Relaxed structures: CO2

Hydrostatic pressure was applied to CO2. The atoms and the lattice relaxed at each pressure.

CO2 (C2/c), relaxed in rVV10 (our DFT code):
{"group": "C2/c", "cell": {"a": 6.035, "b": 6.138, "c": 4.991, "beta": 100.14}, "sites": [["C", "4d", 0.25, 0.25, 0.5], ["O", "8f", 0.2436, 0.3453, 0.702]]}

CO2 (C2/c), relaxed in LDA (VASP):
{"group": "C2/c", "cell": {"a": 5.785, "b": 5.812, "c": 4.773, "beta": 104.38}, "sites": [["C", "4d", 0.25, 0.25, 0.5], ["O", "8f", 0.2426, 0.3484, 0.7109]]}

CO2 (C2/c), at 1.5 GPa, relaxed in r2SCAN+D3(BJ) (our DFT code) (doubtful):
{"group": "C2/c", "cell": {"a": 5.834, "b": 5.892, "c": 4.849, "beta": 106.85}, "sites": [["C", "4d", 0.25, 0.25, 0.5], ["O", "8f", 0.2387, 0.3451, 0.7049]]}

CO2 (C2/c), at 1.5 GPa, relaxed in rVV10 (our DFT code):
{"group": "C2/c", "cell": {"a": 5.804, "b": 5.909, "c": 4.839, "beta": 105.34}, "sites": [["C", "4d", 0.25, 0.25, 0.5], ["O", "8f", 0.2392, 0.3445, 0.7089]]}

CO2 (C2/c), at 1.5 GPa, relaxed in LDA (VASP):
{"group": "C2/c", "cell": {"a": 5.623, "b": 5.675, "c": 4.679, "beta": 107.35}, "sites": [["C", "4d", 0.25, 0.25, 0.5], ["O", "8f", 0.2396, 0.3485, 0.7149]]}

CO2 (C2/c), at 1.5 GPa, relaxed in HSE06+D3(BJ) (our DFT code):
{"group": "C2/c", "cell": {"a": 5.889, "b": 5.991, "c": 4.889, "beta": 101.74}, "sites": [["C", "4d", 0.25, 0.25, 0.5], ["O", "8f", 0.2421, 0.3452, 0.703]]}

CO2 (C2/c), at 3 GPa, relaxed in r2SCAN+D3(BJ) (our DFT code) (doubtful):
{"group": "C2/c", "cell": {"a": 5.699, "b": 5.766, "c": 4.753, "beta": 108.36}, "sites": [["C", "4d", 0.25, 0.25, 0.5], ["O", "8f", 0.237, 0.3458, 0.7087]]}

CO2 (C2/c), at 3 GPa, relaxed in rVV10 (our DFT code):
{"group": "C2/c", "cell": {"a": 5.682, "b": 5.785, "c": 4.752, "beta": 107.14}, "sites": [["C", "4d", 0.25, 0.25, 0.5], ["O", "8f", 0.2374, 0.3451, 0.7124]]}

CO2 (C2/c), at 3 GPa, relaxed in LDA (VASP):
{"group": "C2/c", "cell": {"a": 5.523, "b": 5.583, "c": 4.617, "beta": 108.73}, "sites": [["C", "4d", 0.25, 0.25, 0.5], ["O", "8f", 0.2382, 0.3488, 0.7176]]}

CO2 (C2/c), at 3 GPa, relaxed in HSE06+D3(BJ) (our DFT code):
{"group": "C2/c", "cell": {"a": 5.736, "b": 5.829, "c": 4.782, "beta": 105.24}, "sites": [["C", "4d", 0.25, 0.25, 0.5], ["O", "8f", 0.2393, 0.3449, 0.7077]]}

CO2 (C2/c), at 6 GPa, relaxed in r2SCAN+D3(BJ) (our DFT code) (doubtful):
{"group": "C2/c", "cell": {"a": 5.537, "b": 5.605, "c": 4.631, "beta": 110.05}, "sites": [["C", "4d", 0.25, 0.25, 0.5], ["O", "8f", 0.2356, 0.3471, 0.7139]]}

CO2 (C2/c), at 6 GPa, relaxed in rVV10 (our DFT code):
{"group": "C2/c", "cell": {"a": 5.53, "b": 5.627, "c": 4.641, "beta": 109.12}, "sites": [["C", "4d", 0.25, 0.25, 0.5], ["O", "8f", 0.2357, 0.3465, 0.7167]]}

CO2 (C2/c), at 6 GPa, relaxed in LDA (VASP):
{"group": "C2/c", "cell": {"a": 5.393, "b": 5.458, "c": 4.525, "beta": 110.38}, "sites": [["C", "4d", 0.25, 0.25, 0.5], ["O", "8f", 0.2368, 0.35, 0.7215]]}

CO2 (C2/c), at 6 GPa, relaxed in HSE06+D3(BJ) (our DFT code):
{"group": "C2/c", "cell": {"a": 5.559, "b": 5.637, "c": 4.655, "beta": 108.19}, "sites": [["C", "4d", 0.25, 0.25, 0.5], ["O", "8f", 0.2371, 0.3456, 0.7132]]}
